Relaxed structures from a DFT study of Rh on Si's site in Si2ON2 (Cmc21)

They can include metastable forms and reference structures, such as a clean host or a free molecule. Learned potentials proposed many of the starting structures, and made any amorphous part.

A periodic cell (N32O16RhSi31, net moment 1 μB), relaxed in HSE06:
80
Lattice="8.8846 -5.5009 0 -8.8846 -5.5009 0 0 -5.5009 -9.712" pbc="T T T"
Si -2.958 -12.854 -9.709
Si -1.549 -10.157 -9.699
Si -2.846 -7.401 -9.706
Si 7.154 -10.076 -9.627
O 4.457 -12.59 -9.535
O -4.517 -12.453 -9.53
O 0.032 -9.87 -9.465
O -0.292 -15.006 -9.111
N 2.601 -14.455 -8.967
N 1.953 -11.722 -8.983
N 2.544 -8.966 -8.984
N 1.824 -6.291 -8.998
N -1.977 -11.656 -8.946
N 6.896 -11.631 -8.932
N -2.453 -8.898 -8.941
N 6.125 -8.887 -8.945
Si 1.572 -11.87 -7.311
Si -1.567 -11.811 -7.281
Si -5.976 -9.125 -7.295
Si -2.841 -9.059 -7.271
Si 2.842 -9.094 -7.293
Si -1.604 -6.279 -7.266
Si 1.53 -6.342 -7.304
Si 5.938 -9.027 -7.242
O -0.003 -12.176 -7.066
O -4.403 -9.419 -7.023
O -0.041 -6.604 -7.001
O 4.393 -9.378 -6.918
N 2.509 -13.109 -6.561
N -6.908 -10.359 -6.554
N 1.928 -10.353 -6.563
N 2.447 -7.589 -6.551
N -2.51 -13.025 -6.512
N -1.901 -10.291 -6.516
N 6.891 -10.274 -6.521
N -2.506 -7.542 -6.518
Si 1.596 -10.206 -4.882
Si -6.004 -7.475 -4.894
Si 2.88 -7.444 -4.892
Si 1.582 -4.715 -4.886
Si -1.568 -4.637 -4.863
Si -1.536 -10.136 -4.843
Si -2.866 -7.395 -4.846
Si 6.03 -7.37 -4.835
O 0.017 -4.368 -4.652
O 0.04 -9.841 -4.594
O -4.447 -7.124 -4.609
O 4.444 -7.083 -4.627
N 1.929 -11.747 -4.169
N 2.561 -8.972 -4.153
N -1.942 -11.625 -4.063
N -6.365 -8.987 -4.136
N -2.444 -8.886 -4.082
N 6.461 -8.866 -4.09
N 1.936 -6.226 -4.122
N -1.976 -6.131 -4.091
Si 2.963 -9.097 -2.487
Si -7.252 -6.387 -2.489
Si 1.557 -6.379 -2.453
Si 2.886 -3.646 -2.464
Si -2.859 -9.041 -2.42
Si -1.583 -6.304 -2.424
Si 7.349 -6.255 -2.391
Si -2.779 -3.521 -2.423
O 0.048 -12.026 -2.152
O -4.421 -9.432 -2.219
O 4.535 -9.299 -2.205
O -0.018 -6.677 -2.208
N 2.193 -10.442 -1.794
N -6.412 -7.66 -1.713
N 2.457 -7.641 -1.694
N -2.534 -7.525 -1.661
N 1.969 -4.883 -1.693
N -1.902 -4.788 -1.663
N -1.927 -10.256 -1.62
N 6.477 -7.529 -1.647
Rh 1.336 -10.116 -0.103
Si 2.891 -7.447 -0.037
Si 1.598 -4.708 -0.02
Si 2.841 -1.942 -0.049

A periodic cell (N32O16RhSi31, charge -1), relaxed in HSE06:
80
Lattice="8.8846 -5.5009 0 -8.8846 -5.5009 0 0 -5.5009 -9.712" pbc="T T T"
Si -2.993 -12.845 -9.684
Si -1.553 -10.149 -9.679
Si -2.865 -7.395 -9.695
O 4.423 -12.652 -9.601
O -4.555 -12.465 -9.521
Si 7.189 -10.058 -9.543
O 0.036 -9.9 -9.462
N 2.513 -14.513 -8.999
N 1.947 -11.761 -8.997
N 2.551 -9.003 -8.999
N 1.754 -6.334 -9.016
O -0.301 -15.127 -8.892
N -2.01 -11.639 -8.926
N 6.809 -11.618 -8.89
N -2.447 -8.887 -8.921
N 6.118 -8.863 -8.916
Si -6.033 -9.165 -7.357
Si 1.571 -11.898 -7.327
Si -1.579 -11.797 -7.267
Si -2.878 -9.058 -7.259
Si 2.83 -9.102 -7.306
Si 1.481 -6.355 -7.345
Si 5.93 -9.01 -7.219
Si -1.64 -6.274 -7.246
O -0.014 -12.149 -7.069
O -4.44 -9.43 -7.06
O -0.084 -6.619 -6.97
O 4.382 -9.344 -6.903
N 2.485 -13.149 -6.578
N -6.924 -10.395 -6.56
N 1.943 -10.383 -6.577
N 2.411 -7.604 -6.568
N -2.498 -13.014 -6.484
N -1.929 -10.283 -6.49
N 6.846 -10.276 -6.486
N -2.542 -7.545 -6.494
Si 1.613 -10.232 -4.894
Si -6.033 -7.521 -4.914
Si 2.884 -7.469 -4.919
Si 1.58 -4.76 -4.9
Si -1.526 -10.116 -4.824
Si -2.892 -7.397 -4.825
Si 6.048 -7.345 -4.808
Si -1.577 -4.637 -4.848
O 0.057 -9.826 -4.617
O -4.479 -7.161 -4.597
O 4.451 -7.074 -4.645
O 0.015 -4.416 -4.644
N 1.889 -11.796 -4.203
N 2.605 -9.006 -4.186
N -6.371 -9.032 -4.144
N 6.516 -8.831 -4.072
N 1.929 -6.268 -4.13
N -2.025 -6.116 -4.069
N -1.919 -11.601 -4.019
N -2.429 -8.872 -4.046
Si 3.008 -9.127 -2.506
Si -7.17 -6.362 -2.495
Si 1.542 -6.42 -2.464
Si 2.876 -3.678 -2.468
Si -2.86 -9.034 -2.381
Si -1.611 -6.294 -2.408
Si -2.717 -3.468 -2.408
Si 7.402 -6.196 -2.34
O -4.422 -9.45 -2.225
O 4.594 -9.13 -2.23
O -0.046 -6.68 -2.226
O 0.118 -11.848 -2.076
N 2.418 -10.518 -1.835
N -6.445 -7.709 -1.718
N 2.402 -7.697 -1.713
N 1.966 -4.925 -1.703
N -1.912 -10.214 -1.559
N -2.564 -7.504 -1.638
N 6.577 -7.504 -1.606
N -1.902 -4.774 -1.645
Rh 1.246 -10.186 -0.25
Si 2.845 -7.536 -0.051
Si 1.606 -4.745 -0.026
Si 2.793 -1.948 -0.047

A periodic cell (N32O16RhSi31, charge -2, net moment 1 μB), relaxed in HSE06:
80
Lattice="8.8846 -5.5009 0 -8.8846 -5.5009 0 0 -5.5009 -9.712" pbc="T T T"
Si -3.002 -12.866 -9.684
Si -1.56 -10.157 -9.678
Si -2.873 -7.39 -9.69
O 4.446 -12.543 -9.594
O -4.552 -12.456 -9.52
Si 7.216 -10.068 -9.525
O 0.026 -9.887 -9.467
N 2.603 -14.443 -8.989
N 1.94 -11.738 -8.997
N 2.578 -9.017 -9.001
N 1.703 -6.405 -9.01
N -2.002 -11.66 -8.93
N 6.853 -11.643 -8.894
N -2.474 -8.901 -8.927
N 6.078 -8.898 -8.932
O -0.361 -15.087 -8.758
Si -6.006 -9.126 -7.375
Si 1.494 -6.337 -7.367
Si 1.582 -11.887 -7.325
Si -1.57 -11.814 -7.271
Si -2.87 -9.061 -7.253
Si 2.824 -9.088 -7.304
Si 5.92 -9.028 -7.227
Si -1.609 -6.273 -7.246
O -0.005 -12.15 -7.065
O -4.422 -9.414 -6.996
O 4.374 -9.342 -6.886
O -0.064 -6.587 -6.919
N 2.499 -13.124 -6.563
N -6.9 -10.371 -6.573
N 1.933 -10.365 -6.574
N 2.417 -7.589 -6.567
N -2.493 -13.032 -6.493
N -1.922 -10.298 -6.499
N 6.82 -10.295 -6.476
N -2.499 -7.557 -6.49
Si 1.623 -10.228 -4.884
Si -6.01 -7.504 -4.91
Si 2.869 -7.453 -4.922
Si 1.59 -4.732 -4.921
Si -1.527 -10.139 -4.829
Si -2.862 -7.407 -4.824
Si 6.03 -7.363 -4.818
Si -1.574 -4.64 -4.849
O 4.441 -7.079 -4.652
O 0.016 -4.386 -4.666
O 0.053 -9.864 -4.612
O -4.445 -7.166 -4.603
N 1.931 -11.78 -4.204
N 2.583 -8.975 -4.185
N -6.36 -9.014 -4.14
N 6.487 -8.85 -4.069
N 1.931 -6.235 -4.136
N -1.991 -6.129 -4.063
N -1.966 -11.607 -4.032
N -2.406 -8.884 -4.042
Si 2.958 -9.112 -2.494
Si -7.214 -6.369 -2.498
Si 1.574 -6.386 -2.462
Si 2.895 -3.648 -2.463
Si -2.829 -9.06 -2.375
Si -1.587 -6.305 -2.399
Si 7.385 -6.253 -2.361
Si -2.767 -3.502 -2.405
O 0.065 -12.108 -2.247
O -4.399 -9.457 -2.229
O 4.553 -9.256 -2.228
O -0.017 -6.666 -2.212
N 2.225 -10.449 -1.887
N -6.396 -7.672 -1.721
N 2.483 -7.624 -1.728
N 1.965 -4.883 -1.703
N -1.865 -10.248 -1.559
N -2.534 -7.527 -1.632
N 6.507 -7.525 -1.619
N -1.91 -4.787 -1.644
Rh 1.127 -10.148 -0.247
Si 2.877 -7.502 -0.035
Si 1.607 -4.727 -0.022
Si 2.776 -1.936 -0.029

A periodic cell (N32O16RhSi31, charge -3, net moment 2 μB), relaxed in HSE06:
80
Lattice="8.8846 -5.5009 0 -8.8846 -5.5009 0 0 -5.5009 -9.712" pbc="T T T"
Si 7.479 -10.16 -9.593
O -4.46 -12.602 -9.521
O 4.405 -12.572 -9.533
O -0.001 -9.854 -9.504
N -2.501 -14.409 -8.968
N -1.969 -11.663 -8.964
N 1.913 -11.703 -8.983
N 6.894 -11.707 -9.002
N 2.545 -8.995 -8.994
N -2.514 -8.92 -8.978
N 2.494 -14.419 -8.944
N 1.867 -6.34 -8.929
O 8.47 -10.168 -8.164
Si -1.356 -6.101 -7.394
Si 1.577 -11.853 -7.305
Si -1.584 -11.794 -7.292
Si -6.008 -9.094 -7.346
Si 2.873 -9.079 -7.311
Si 6.025 -9.059 -7.289
Si -2.839 -8.98 -7.283
Si 1.578 -6.342 -7.304
O -0.012 -12.112 -7.055
O 4.446 -9.356 -7.071
O -4.408 -9.319 -7.022
O 0.053 -6.741 -6.836
N 1.975 -10.342 -6.552
N -2.401 -7.49 -6.571
N 2.47 -13.096 -6.535
N -2.49 -13.039 -6.525
N -6.84 -10.362 -6.514
N -1.943 -10.281 -6.542
N 2.523 -7.59 -6.533
N 6.775 -10.331 -6.433
Si 1.613 -10.195 -4.869
Si -1.552 -10.141 -4.871
Si -5.999 -7.453 -4.891
Si -2.824 -7.388 -4.926
Si 2.885 -7.436 -4.882
Si 6.028 -7.391 -4.853
Si 1.592 -4.695 -4.889
Si -1.591 -4.66 -4.848
O 0.032 -9.863 -4.656
O -4.42 -7.131 -4.668
O 0.006 -4.369 -4.663
O 4.454 -7.079 -4.615
N 1.953 -11.728 -4.157
N -1.96 -11.636 -4.103
N -6.384 -8.952 -4.112
N -2.443 -8.887 -4.108
N 2.548 -8.944 -4.147
N 6.42 -8.888 -4.082
N -1.965 -6.152 -4.073
N 1.953 -6.2 -4.11
Si -7.326 -6.326 -2.467
Si -2.829 -9.075 -2.429
Si 2.834 -9.104 -2.442
Si -1.58 -6.311 -2.422
Si 1.588 -6.337 -2.44
Si 7.309 -6.295 -2.415
Si -2.886 -3.551 -2.427
Si 2.879 -3.57 -2.442
O -0.019 -12.236 -2.286
O -4.422 -9.375 -2.233
O 4.434 -9.395 -2.211
O 0 -6.609 -2.195
N 1.854 -10.308 -1.874
N -1.934 -10.304 -1.654
N -6.402 -7.579 -1.695
N -2.484 -7.556 -1.671
N 2.493 -7.574 -1.702
N 6.364 -7.548 -1.688
N -1.96 -4.8 -1.672
N 1.963 -4.826 -1.691
Rh 0.904 -10.156 -0.086
Si 2.833 -7.492 0
Si -2.89 -7.427 -0.004
Si -1.587 -4.651 -0.001
Si 1.582 -4.693 -0.015
Si -2.913 -1.901 -0.013
Si 2.826 -1.919 -0.002

A periodic cell (N32O16RhSi31, charge -4, net moment 1 μB), relaxed in HSE06:
80
Lattice="8.8846 -5.5009 0 -8.8846 -5.5009 0 0 -5.5009 -9.712" pbc="T T T"
Rh 0.86 -15.505 -9.706
Si 2.917 -12.958 -9.708
Si -1.623 -10.175 -9.71
Si 7.575 -10.202 -9.656
Si 2.8 -7.398 -9.704
O 4.462 -12.415 -9.603
O -4.467 -12.632 -9.526
O -0.03 -9.884 -9.493
N -2.504 -14.464 -8.996
N -1.981 -11.696 -8.97
N 1.928 -11.704 -8.975
N 6.963 -11.739 -9.004
N 2.51 -8.983 -8.989
N -2.557 -8.936 -8.979
N -6.109 -8.901 -8.949
N 1.849 -6.31 -8.937
O 8.461 -10.139 -8.058
Si -1.31 -6.064 -7.404
Si -1.577 -11.825 -7.304
Si 1.589 -11.848 -7.3
Si -5.933 -9.076 -7.333
Si 2.862 -9.063 -7.312
Si 6.027 -9.1 -7.323
Si -2.818 -8.988 -7.269
Si 1.581 -6.308 -7.317
O -0.001 -12.132 -7.07
O 4.434 -9.349 -7.09
O -4.364 -9.328 -6.888
O 0.076 -6.728 -6.796
N -1.914 -10.305 -6.561
N -2.369 -7.504 -6.57
N -2.483 -13.076 -6.544
N 2.484 -13.081 -6.525
N -6.813 -10.337 -6.517
N 1.962 -10.327 -6.544
N 2.527 -7.57 -6.536
N 6.715 -10.374 -6.418
Si -1.561 -10.164 -4.881
Si 1.606 -10.182 -4.855
Si -6.006 -7.43 -4.875
Si -2.823 -7.405 -4.938
Si 2.877 -7.423 -4.884
Si 6.024 -7.424 -4.875
Si -1.61 -4.685 -4.854
Si 1.587 -4.678 -4.902
O 0.019 -9.872 -4.651
O -4.418 -7.131 -4.664
O -0.009 -4.38 -4.69
O 4.455 -7.093 -4.629
N -1.966 -11.669 -4.138
N 1.968 -11.698 -4.13
N -6.42 -8.925 -4.103
N -2.466 -8.913 -4.125
N 2.524 -8.918 -4.137
N 6.402 -8.915 -4.083
N -1.96 -6.179 -4.07
N 1.958 -6.176 -4.106
O -0.037 -12.264 -2.355
Si -2.856 -9.109 -2.444
Si 2.8 -9.095 -2.42
Si -7.363 -6.277 -2.429
Si -1.585 -6.34 -2.419
Si 1.592 -6.325 -2.435
Si 7.291 -6.322 -2.443
Si -2.906 -3.577 -2.428
Si 2.841 -3.538 -2.433
O 4.409 -9.409 -2.223
O -4.461 -9.35 -2.248
O 0.002 -6.612 -2.199
N 1.775 -10.252 -1.848
N -1.999 -10.356 -1.697
N -2.488 -7.591 -1.682
N 6.38 -7.589 -1.695
N -6.428 -7.549 -1.684
N 2.517 -7.544 -1.696
N -1.984 -4.832 -1.671
N 1.933 -4.805 -1.686
Si -2.896 -7.479 -0.009
Si 1.563 -4.695 -0.005
Si -2.882 -1.886 -0.018

A periodic cell (N32O16RhSi31, charge +3), relaxed in HSE06:
80
Lattice="8.8846 -5.5009 0 -8.8846 -5.5009 0 0 -5.5009 -9.712" pbc="T T T"
O 4.433 -12.447 -9.658
Si 1.487 -10.101 -9.622
O -0.052 -9.731 -9.614
O -4.452 -12.492 -9.484
O -0.193 -14.882 -9.445
N -2.631 -14.383 -8.965
N -1.938 -11.628 -8.972
N 6.923 -11.607 -8.984
N -2.553 -8.867 -8.973
N 1.929 -11.624 -8.932
N 2.432 -8.852 -8.901
N -6.726 -11.452 -8.808
N -6.059 -10.234 -8.784
Si 1.59 -11.923 -7.276
Si -1.541 -11.8 -7.299
Si -2.811 -9.053 -7.28
Si 5.987 -9.019 -7.271
Si -1.628 -6.273 -7.307
Si 2.861 -9.118 -7.236
O -0.05 -6.688 -7.179
O 0.017 -12.218 -7.077
Si -5.923 -9.328 -7.116
Si 1.497 -6.376 -7.14
O 4.428 -9.387 -7.01
O -4.354 -9.497 -6.932
N -1.824 -10.261 -6.56
N -6.386 -7.743 -6.603
N -2.531 -7.519 -6.554
N -2.527 -13 -6.549
N 1.981 -10.412 -6.523
N 6.955 -10.26 -6.549
N 2.45 -7.612 -6.495
N 1.913 -4.919 -6.375
Si 1.6 -10.238 -4.861
Si -1.511 -10.137 -4.872
Si -6.018 -7.543 -4.886
Si -2.885 -7.41 -4.878
Si 6.004 -7.351 -4.874
Si -1.625 -4.63 -4.861
Si 2.888 -7.439 -4.844
Si 1.494 -4.731 -4.736
O 0.062 -9.852 -4.565
O -4.474 -7.194 -4.63
O 4.424 -7.017 -4.602
O -0.051 -4.366 -4.518
N 1.933 -11.796 -4.155
N -1.928 -11.635 -4.12
N 2.566 -8.98 -4.145
N -2.438 -8.893 -4.122
N 6.351 -8.872 -4.13
N -2.03 -6.132 -4.118
N -6.407 -9.022 -4.025
N 1.874 -6.273 -4.046
Si 2.937 -9.093 -2.506
Si -2.815 -9.045 -2.461
Si -7.327 -6.5 -2.504
Si 7.329 -6.282 -2.455
Si -2.859 -3.502 -2.458
Si 1.421 -6.474 -2.44
Si -1.693 -6.268 -2.449
Si 2.961 -3.689 -2.39
O 0.005 -12.158 -2.17
O -4.37 -9.454 -2.176
O 4.46 -9.288 -2.133
O -0.117 -6.561 -2.136
N 2.036 -10.43 -1.866
N -1.891 -10.271 -1.691
N -2.552 -7.532 -1.685
N 6.413 -7.514 -1.701
N -2.019 -4.772 -1.691
N -6.442 -7.702 -1.629
N 2.292 -7.739 -1.583
N 2.231 -5.115 -1.486
Si 2.975 -6.619 -0.447
Rh 1.488 -9.857 -0.235
Si -2.875 -7.358 -0.01
Si -1.641 -4.617 -0.034
Si 7.204 -4.582 -0.007
Si -2.848 -1.858 -0.048
Si 2.928 -1.934 -0.007

A periodic cell (N32O16RhSi31, charge -5), relaxed in HSE06:
80
Lattice="8.8846 -5.5009 0 -8.8846 -5.5009 0 0 -5.5009 -9.712" pbc="T T T"
Rh 0.822 -15.549 -9.697
Si 2.897 -12.977 -9.702
Si 1.572 -10.199 -9.705
Si 2.846 -7.408 -9.693
O -4.426 -12.643 -9.599
O 4.448 -12.422 -9.602
O -0.024 -9.877 -9.496
N -2.548 -14.474 -8.993
N -1.97 -11.693 -8.977
N 1.929 -11.705 -8.963
N 6.952 -11.686 -9.026
N 2.524 -8.994 -8.974
N -2.548 -8.921 -8.984
N -6.101 -8.912 -8.942
N 2.033 -6.286 -8.876
O 8.476 -10.114 -8.021
Si -1.272 -6.004 -7.452
Si 1.584 -11.86 -7.292
Si -1.58 -11.83 -7.309
Si -5.934 -9.09 -7.334
Si 2.854 -9.07 -7.29
Si 6.014 -9.108 -7.33
Si -2.816 -8.979 -7.275
Si 1.616 -6.308 -7.312
O -0.006 -12.135 -7.055
O 4.424 -9.354 -7.05
O -4.36 -9.332 -6.886
O 0.089 -6.739 -6.851
N -2.494 -13.077 -6.551
N -1.913 -10.305 -6.573
N -2.369 -7.501 -6.58
N 2.476 -13.093 -6.516
N -6.8 -10.343 -6.491
N 1.955 -10.34 -6.529
N 2.509 -7.592 -6.501
N 6.704 -10.377 -6.418
Si -2.83 -7.403 -4.958
Si -1.569 -10.167 -4.891
Si -6.02 -7.43 -4.866
Si 2.872 -7.435 -4.863
Si 6.02 -7.431 -4.883
Si -1.619 -4.691 -4.86
Si 1.583 -4.683 -4.89
Si 1.599 -10.192 -4.835
O 0.01 -9.871 -4.65
O -4.427 -7.131 -4.668
O -0.016 -4.393 -4.687
O 4.452 -7.102 -4.621
N -1.971 -11.676 -4.157
N 1.955 -11.706 -4.113
N -6.437 -8.923 -4.091
N -2.482 -8.913 -4.148
N 2.521 -8.927 -4.121
N 6.399 -8.919 -4.083
N -1.968 -6.183 -4.075
N 1.963 -6.177 -4.094
Si -2.867 -9.105 -2.467
Si 7.271 -6.321 -2.453
O -0.06 -12.28 -2.387
Si 2.79 -9.102 -2.401
Si -7.388 -6.272 -2.394
Si -1.579 -6.34 -2.426
Si 1.601 -6.327 -2.423
Si -2.912 -3.577 -2.424
Si 2.824 -3.528 -2.423
O -4.475 -9.312 -2.262
O 4.406 -9.42 -2.223
O 0.009 -6.582 -2.217
N 1.769 -10.252 -1.845
N -2.057 -10.369 -1.736
N -6.459 -7.557 -1.661
N -2.467 -7.598 -1.699
N 6.367 -7.59 -1.696
N 2.538 -7.537 -1.701
N -1.983 -4.831 -1.673
N 1.943 -4.809 -1.672
Si -1.262 -10.114 -0.007
Si -2.86 -7.493 -0.024
Si -1.619 -4.665 0.001
Si -2.882 -1.852 -0.013

A periodic cell (N32O16RhSi31, charge +3, net moment 2 μB), relaxed in HSE06:
80
Lattice="8.8846 -5.5009 0 -8.8846 -5.5009 0 0 -5.5009 -9.712" pbc="T T T"
Rh 1.483 -15.561 -9.674
Si -1.56 -10.193 -9.706
O 4.498 -12.554 -9.518
O -4.468 -12.525 -9.497
O 0.005 -9.873 -9.458
O -0.216 -15.062 -9.448
N -2.644 -14.432 -8.955
N -6.93 -11.707 -8.967
N -1.949 -11.699 -8.95
N 1.97 -11.692 -8.958
N 6.951 -11.682 -8.965
N -2.48 -8.945 -8.952
N 2.489 -8.931 -8.96
N -6.199 -8.904 -8.928
Si -1.544 -11.851 -7.286
Si 1.582 -11.84 -7.285
Si -2.828 -9.092 -7.277
Si 2.847 -9.088 -7.277
Si 5.96 -9.076 -7.263
Si -1.585 -6.317 -7.29
Si -5.941 -9.089 -7.194
Si 1.554 -6.335 -7.233
O 0.019 -12.192 -7.057
O -0.01 -6.624 -7.071
O -4.39 -9.433 -6.986
O 4.405 -9.394 -6.983
N -2.488 -13.075 -6.523
N 2.522 -13.073 -6.527
N -6.931 -10.319 -6.539
N -1.906 -10.334 -6.524
N 1.926 -10.328 -6.53
N 6.908 -10.317 -6.537
N -2.478 -7.573 -6.533
N 2.482 -7.571 -6.533
Si -1.542 -10.184 -4.851
Si 1.574 -10.175 -4.861
Si -6 -7.426 -4.854
Si -2.874 -7.429 -4.87
Si 2.881 -7.414 -4.867
Si 6.015 -7.421 -4.851
Si -1.577 -4.669 -4.872
Si 1.56 -4.676 -4.855
O 0.015 -9.859 -4.57
O -4.434 -7.122 -4.599
O 4.447 -7.109 -4.61
O -0.009 -4.375 -4.634
N -1.938 -11.69 -4.098
N 1.96 -11.684 -4.099
N -6.411 -8.931 -4.112
N -2.474 -8.932 -4.11
N 2.503 -8.929 -4.111
N 6.4 -8.938 -4.098
N -1.968 -6.18 -4.1
N 1.955 -6.182 -4.108
Si 2.944 -9.027 -2.476
Si -7.324 -6.421 -2.467
Si 2.86 -3.624 -2.454
Si -2.897 -9.078 -2.445
Si -1.575 -6.347 -2.421
Si 1.549 -6.341 -2.446
Si 7.3 -6.326 -2.427
Si -2.833 -3.595 -2.423
O -4.457 -9.408 -2.212
O 4.47 -9.396 -2.171
O -0.011 -6.69 -2.213
O 0.001 -12.052 -2.138
N 2.059 -10.379 -1.693
N -2.014 -10.333 -1.676
N -6.411 -7.615 -1.689
N -2.51 -7.581 -1.672
N 2.468 -7.598 -1.665
N 6.438 -7.597 -1.672
N 1.946 -4.851 -1.675
N -1.939 -4.842 -1.666
Si -2.903 -7.4 -0.004
Si 2.944 -7.344 -0.037
Si 1.565 -4.686 -0.007
Si 7.126 -4.661 -0.006
Si 2.904 -1.979 -0.048
Si -2.826 -1.942 -0.009

A periodic cell (N32O16RhSi31, charge -1, net moment 2 μB), relaxed in HSE06:
80
Lattice="8.8846 -5.5009 0 -8.8846 -5.5009 0 0 -5.5009 -9.712" pbc="T T T"
Si -2.991 -12.865 -9.697
Si -1.559 -10.16 -9.688
Si -2.842 -7.387 -9.702
O 4.482 -12.493 -9.583
Si 7.186 -10.076 -9.594
O -4.549 -12.47 -9.514
O 0.026 -9.887 -9.455
O -0.305 -15.014 -9.02
N 1.945 -11.739 -8.986
N 2.578 -9.027 -8.99
N -6.191 -8.915 -8.973
N 1.711 -6.418 -8.998
N -2 -11.66 -8.938
N 6.918 -11.642 -8.915
N -2.471 -8.899 -8.936
N 6.106 -8.899 -8.94
Si 1.577 -11.892 -7.315
Si -1.569 -11.817 -7.279
Si -5.962 -9.122 -7.331
Si -2.846 -9.061 -7.259
Si 2.841 -9.113 -7.295
Si 1.519 -6.366 -7.331
Si -1.591 -6.281 -7.25
Si 5.932 -9.035 -7.238
O -0.005 -12.18 -7.07
O -4.394 -9.424 -6.967
O 4.392 -9.382 -6.896
O -0.044 -6.594 -6.915
N 2.504 -13.123 -6.551
N -6.888 -10.374 -6.579
N 1.931 -10.374 -6.561
N 2.44 -7.611 -6.553
N -2.507 -13.031 -6.506
N -1.893 -10.294 -6.513
N 6.875 -10.281 -6.507
N -2.501 -7.546 -6.507
Si 1.611 -10.226 -4.878
Si -6.004 -7.494 -4.893
Si 2.876 -7.461 -4.902
Si 1.595 -4.731 -4.916
Si -1.561 -4.642 -4.859
Si -1.529 -10.142 -4.838
Si -2.862 -7.403 -4.837
Si 6.029 -7.375 -4.83
O 0.027 -4.38 -4.668
O 0.049 -9.862 -4.595
O -4.443 -7.147 -4.601
O 4.443 -7.095 -4.632
N 1.94 -11.765 -4.171
N 2.57 -8.984 -4.158
N -1.957 -11.622 -4.056
N -6.361 -9.007 -4.137
N -2.423 -8.888 -4.066
N 6.477 -8.866 -4.082
N 1.935 -6.237 -4.133
N -1.979 -6.132 -4.079
Si 2.963 -9.101 -2.481
Si -7.239 -6.388 -2.483
Si 1.568 -6.388 -2.459
Si 2.885 -3.654 -2.462
Si -2.85 -9.056 -2.403
Si -1.582 -6.314 -2.412
Si 7.363 -6.262 -2.386
Si -2.772 -3.522 -2.416
O 0.052 -12.073 -2.211
O -4.415 -9.451 -2.228
O 4.545 -9.302 -2.213
O -0.015 -6.69 -2.214
N 2.183 -10.437 -1.822
N -6.406 -7.673 -1.711
N 2.492 -7.623 -1.709
N 1.957 -4.888 -1.697
N -1.9 -4.795 -1.654
N -1.906 -10.262 -1.601
N -2.542 -7.53 -1.648
N 6.497 -7.537 -1.639
Rh 1.3 -10.114 -0.142
Si 2.922 -7.451 -0.033
Si 1.598 -4.731 -0.017
Si 2.792 -1.966 -0.024

A periodic cell (N32O16RhSi31, charge -3), relaxed in HSE06:
80
Lattice="8.8846 -5.5009 0 -8.8846 -5.5009 0 0 -5.5009 -9.712" pbc="T T T"
Si -2.913 -12.953 -9.704
Si -1.617 -10.163 -9.706
O 4.438 -12.45 -9.603
Si 7.532 -10.24 -9.587
O -4.494 -12.615 -9.487
O -0.028 -9.864 -9.497
N -2.471 -14.44 -8.98
N 2.66 -14.383 -8.953
N -1.991 -11.678 -8.96
N 1.916 -11.692 -8.985
N 6.916 -11.745 -8.968
N 2.514 -8.98 -8.999
N -2.557 -8.933 -8.972
N 1.715 -6.36 -8.986
O 8.514 -10.174 -8.151
Si -1.374 -6.137 -7.356
Si -1.581 -11.805 -7.293
Si 1.584 -11.842 -7.307
Si -5.972 -9.067 -7.345
Si 2.867 -9.062 -7.323
Si 6.031 -9.072 -7.303
Si -2.842 -8.993 -7.267
Si 1.533 -6.309 -7.323
O -0.006 -12.113 -7.067
O 4.442 -9.344 -7.096
O -4.395 -9.327 -6.935
O 0.044 -6.734 -6.777
N 1.971 -10.324 -6.556
N 2.517 -7.559 -6.566
N -2.399 -7.504 -6.554
N -2.482 -13.054 -6.528
N 2.477 -13.077 -6.529
N -6.843 -10.34 -6.539
N -1.932 -10.29 -6.542
N 6.769 -10.341 -6.434
Si -1.555 -10.152 -4.867
Si 1.613 -10.189 -4.873
Si -5.993 -7.441 -4.885
Si -2.821 -7.398 -4.908
Si 2.87 -7.423 -4.901
Si 6.021 -7.4 -4.86
Si 1.592 -4.681 -4.907
Si -1.59 -4.662 -4.848
O -4.412 -7.133 -4.653
O 0.005 -4.361 -4.674
O 0.029 -9.882 -4.647
O 4.445 -7.091 -4.636
N 1.981 -11.704 -4.148
N -1.982 -11.64 -4.102
N -6.382 -8.945 -4.116
N -2.437 -8.896 -4.093
N 2.524 -8.925 -4.144
N 6.418 -8.893 -4.083
N -1.961 -6.156 -4.068
N 1.948 -6.185 -4.12
Si -7.325 -6.318 -2.462
O -0.006 -12.272 -2.366
Si -2.823 -9.093 -2.413
Si 2.832 -9.089 -2.435
Si -1.591 -6.319 -2.413
Si 1.579 -6.33 -2.448
Si 7.33 -6.309 -2.425
Si -2.882 -3.552 -2.428
Si 2.882 -3.573 -2.445
O -4.42 -9.4 -2.226
O 4.433 -9.375 -2.22
O -0.008 -6.621 -2.191
N 1.869 -10.308 -1.833
N -6.393 -7.575 -1.706
N -2.504 -7.563 -1.663
N 2.486 -7.56 -1.701
N 6.397 -7.561 -1.681
N -1.977 -4.811 -1.667
N 1.943 -4.816 -1.696
N -1.888 -10.312 -1.649
Rh 0.897 -10.153 -0.088
Si 2.884 -7.452 -0.004
Si 1.559 -4.688 -0.018
Si -2.905 -1.901 -0.014
Si 2.783 -1.911 -0.012
